Relaxed structures: SnSi5C4Ge2

In SnSi5C4Ge2, every Sn atom was replaced by Zr, Hf, Ta or Pb. Each began in the structure of SnSi5C4Ge2, and the atoms and the lattice relaxed within its symmetry.

SnSi5C4Ge2 (P3m1), relaxed in PBEsol:
{"group": "P3m1", "cell": {"a": 3.38, "c": 17.3}, "sites": [["C", "1b", "1/3", "2/3", 0.3677], ["C", "1b", "1/3", "2/3", 0.8823], ["C", "1c", "2/3", "1/3", 0.0247], ["C", "1c", "2/3", "1/3", 0.7419], ["Ge", "1a", 0, 0, 0.2005], ["Ge", "1a", 0, 0, 0.5438], ["Si", "1a", 0, 0, 0.3372], ["Si", "1b", "1/3", "2/3", 0.478], ["Si", "1b", "1/3", "2/3", 0.992], ["Si", "1c", "2/3", "1/3", 0.1339], ["Si", "1c", "2/3", "1/3", 0.8497], ["Sn", "1a", 0, 0, 0.6947]]}
